Relaxed structures: Sr6Sn2O

One point defect at a time was put into Sr6Sn2O: Sr vacancy (site 2 of 3); Sr vacancy (site 3 of 3); Sr-on-Sn antisite. The perfect cell has 36 atoms. Its lattice was held, and the atoms relaxed.

Sr6Sn2O (P21/c), relaxed in PBEsol:
{"group": "P2_1/c", "cell": {"a": 7.416, "b": 7.364, "c": 12.801, "beta": 125.34}, "sites": [["O", "2a", 0, 0, 0], ["Sn", "4e", 0.246, 0.0114, 0.7494], ["Sr", "4e", 0.2006, 0.2407, 0.474], ["Sr", "4e", 0.2321, 0.7273, 0.4734], ["Sr", "4e", 0.294, 0.0023, 0.2428]]}

A neutral Sr vacancy (site 2 of 3) in Sr6Sn2O (P21/c), 36-atom cell, spin-polarized, relaxed in PBEsol:
35
Lattice="7.4164 -7.3638 -0.0039 -7.4164 -7.3638 0.0039 0.0065 -7.3638 -10.4427" pbc="T T T"
O -7.375 -14.72 -10.39
Sr 5.465 -13.129 -10.413
Sr 1.996 -16.366 -10.325
Sr 1.625 -12.778 -10.213
Sr -1.626 -9.314 -10.119
Sn -0.064 -18.377 -8.016
Sn -3.645 -14.858 -7.998
Sr -0.114 -14.859 -7.892
Sr 0.29 -7.183 -7.859
Sn 3.751 -14.661 -7.845
Sn 0.084 -11.024 -7.753
Sr 3.807 -10.983 -7.757
Sr -3.99 -11.488 -7.539
Sr 2.172 -13.087 -5.222
Sr -1.629 -12.505 -5.209
Sr 5.847 -12.477 -5.216
O 3.775 -10.991 -5.217
O -3.621 -10.93 -5.21
Sr -5.824 -9.671 -5.211
Sr 1.728 -9.457 -5.217
Sr -2.22 -8.981 -5.206
Sr 5.158 -8.866 -5.212
Sr -4.005 -11.496 -2.883
Sn 0.09 -11.022 -2.674
Sr 3.795 -10.989 -2.677
Sn -3.679 -7.297 -2.581
Sr 0.293 -7.183 -2.568
Sr -0.105 -14.855 -2.536
Sn 3.768 -7.501 -2.425
Sn -0.071 -3.649 -2.412
Sr -1.633 -9.317 -0.317
Sr 1.619 -12.779 -0.205
Sr -5.425 -9.004 -0.098
O 0.035 -7.357 -0.033
Sr -1.956 -5.767 -0.02

A neutral Sr vacancy (site 3 of 3) in Sr6Sn2O (P21/c), 36-atom cell, spin-polarized, relaxed in PBEsol:
35
Lattice="7.4164 -7.3638 -0.0039 -7.4164 -7.3638 0.0039 0.0065 -7.3638 -10.4427" pbc="T T T"
Sr 1.704 -20.187 -10.244
Sr 1.901 -9.082 -10.207
Sr 1.758 -16.358 -9.859
Sr 1.544 -12.902 -9.877
Sr -0.275 -7.341 -7.954
Sn 0.006 -18.511 -7.781
Sn -3.793 -14.676 -7.833
Sr 4.084 -11.138 -7.781
Sr -3.342 -11.009 -7.777
Sn -0.008 -10.831 -7.755
Sn 3.814 -14.68 -7.744
Sr 1.949 -16.569 -5.539
Sr -5.509 -12.775 -5.475
Sr 1.849 -12.785 -5.537
Sr 2 -9.215 -5.501
O 3.713 -11.058 -5.257
O -3.701 -11.029 -5.25
Sr -1.926 -12.889 -5.21
Sr 5.579 -9.282 -5.227
Sr -1.876 -9.301 -4.939
Sr -1.969 -5.503 -4.92
Sn 3.849 -7.408 -2.791
Sr -4.039 -11.086 -2.665
Sn -0.049 -11.12 -2.65
Sr 3.373 -10.96 -2.675
Sn -0.033 -3.692 -2.669
Sn -3.71 -7.406 -2.601
Sr 0.304 -14.733 -2.533
Sr 0.469 -7.353 -2.49
Sr 5.689 -9.261 -0.272
Sr 5.473 -5.689 -0.296
O 0.043 -7.368 -0.161
Sr -1.647 -9.191 -0.052
Sr -1.882 -5.782 -0.069
O -0.02 -14.73 -0.038

A neutral Sr vacancy (site 3 of 3) in Sr6Sn2O (P21/c), 36-atom cell, spin-polarized, relaxed in r2SCAN (doubtful):
35
Lattice="7.5003 -7.4522 -0.0016 -7.5003 -7.4522 0.0016 0.0033 -7.4522 -10.5589" pbc="T T T"
Sr 1.686 -20.389 -10.372
Sr -5.53 -16.609 -10.313
Sr 1.825 -16.515 -9.967
Sr 1.509 -13.025 -9.979
Sr -0.277 -7.422 -8.072
Sn 0.01 -18.723 -7.857
Sn -3.843 -14.843 -7.906
Sr 4.123 -11.294 -7.881
Sr -3.386 -11.153 -7.878
Sn 3.857 -14.847 -7.812
Sn -0.012 -10.944 -7.822
Sr 1.969 -16.775 -5.594
Sr 1.876 -12.934 -5.577
Sr 2.035 -9.34 -5.559
Sr -5.552 -12.918 -5.523
Sr -1.947 -13.03 -5.26
O -3.745 -11.161 -5.315
O 3.755 -11.186 -5.325
Sr 5.631 -9.382 -5.309
Sr -1.922 -9.42 -5.012
Sr -2.003 -5.541 -4.981
Sn 3.864 -7.505 -2.832
Sn -0.049 -11.252 -2.694
Sr -4.082 -11.206 -2.675
Sr 3.42 -11.074 -2.688
Sn -3.758 -7.496 -2.652
Sn -0.026 -3.753 -2.718
Sr 0.303 -14.919 -2.554
Sr 0.451 -7.44 -2.5
Sr 5.488 -5.799 -0.316
Sr -1.699 -1.974 -0.271
O 0.047 -7.461 -0.162
Sr -1.953 -5.906 -0.063
O -0.023 -14.909 -0.046
Sr -1.607 -9.352 -0.023

A neutral Sr-on-Sn antisite in Sr6Sn2O (P21/c), 36-atom cell, spin-polarized, relaxed in PBEsol:
36
Lattice="7.4164 -7.3638 -0.0039 -7.4164 -7.3638 0.0039 0.0065 -7.3638 -10.4427" pbc="T T T"
O 0.113 -14.725 -10.366
O 7.306 -14.733 -10.376
Sr -1.721 -12.913 -10.378
Sr 1.915 -16.451 -10.306
Sr 1.731 -9.176 -10.256
Sr -5.744 -12.878 -10.104
Sr 1.797 -12.895 -10.081
Sr -0.204 -14.899 -7.872
Sn -3.666 -14.706 -7.866
Sr -0.381 -7.53 -7.903
Sn -0.008 -18.385 -7.827
Sn 3.675 -14.734 -7.808
Sn -0.024 -11.027 -7.823
Sr -3.442 -10.929 -7.781
Sr 4.002 -10.803 -7.772
Sr -5.502 -12.867 -5.595
Sr 1.883 -12.743 -5.568
Sr -5.541 -9.338 -5.384
Sr 1.946 -9.177 -5.385
Sr 5.595 -12.723 -5.253
O -3.71 -11.145 -5.291
O 3.716 -10.948 -5.288
Sr -1.922 -12.895 -5.208
Sr -1.793 -9.399 -5.041
Sr 5.54 -9.241 -4.932
Sr -3.968 -11.327 -2.716
Sr 3.415 -10.99 -2.713
Sn -0.003 -11.07 -2.615
Sr -3.704 -7.368 -2.584
Sn 3.751 -7.398 -2.618
Sn -0.002 -3.684 -2.607
Sr 0.042 -14.55 -2.521
Sr 0.353 -7.209 -2.511
Sr 5.631 -9.22 -0.308
Sr -1.608 -9.288 -0.165
Sr 5.492 -5.644 -0.04

A neutral Sr-on-Sn antisite in Sr6Sn2O (P21/c), 36-atom cell, spin-polarized, relaxed in r2SCAN:
36
Lattice="7.5003 -7.4522 -0.0016 -7.5003 -7.4522 0.0016 0.0033 -7.4522 -10.5589" pbc="T T T"
O 7.332 -14.914 -10.466
Sr -1.727 -13.083 -10.512
Sr 1.929 -16.655 -10.416
O 0.156 -14.903 -10.445
Sr 1.734 -9.271 -10.363
Sr -5.813 -13.053 -10.241
Sr 1.825 -13.057 -10.199
Sr -0.186 -15.069 -7.957
Sn -3.697 -14.882 -7.958
Sr -0.416 -7.6 -7.987
Sn -0.008 -18.614 -7.917
Sn 3.704 -14.923 -7.893
Sn -0.02 -11.159 -7.909
Sr -3.48 -11.1 -7.871
Sr 4.052 -10.921 -7.86
Sr -5.547 -13.043 -5.65
Sr 1.94 -12.903 -5.607
Sr 1.95 -9.301 -5.455
O -3.746 -11.33 -5.389
O 3.763 -11.018 -5.381
Sr -5.593 -9.471 -5.445
Sr 5.652 -12.849 -5.285
Sr -1.928 -13.037 -5.245
Sr -1.844 -9.512 -5.088
Sr 5.585 -9.33 -4.991
Sr -4.018 -11.433 -2.763
Sr 3.442 -11.127 -2.762
Sn -0.011 -11.206 -2.645
Sr -3.75 -7.456 -2.618
Sn 3.784 -7.477 -2.646
Sn -0.006 -3.722 -2.634
Sr 0.053 -14.736 -2.524
Sr 0.336 -7.307 -2.522
Sr 5.684 -9.329 -0.3
Sr -1.625 -9.377 -0.184
Sr 5.56 -5.702 -0.054
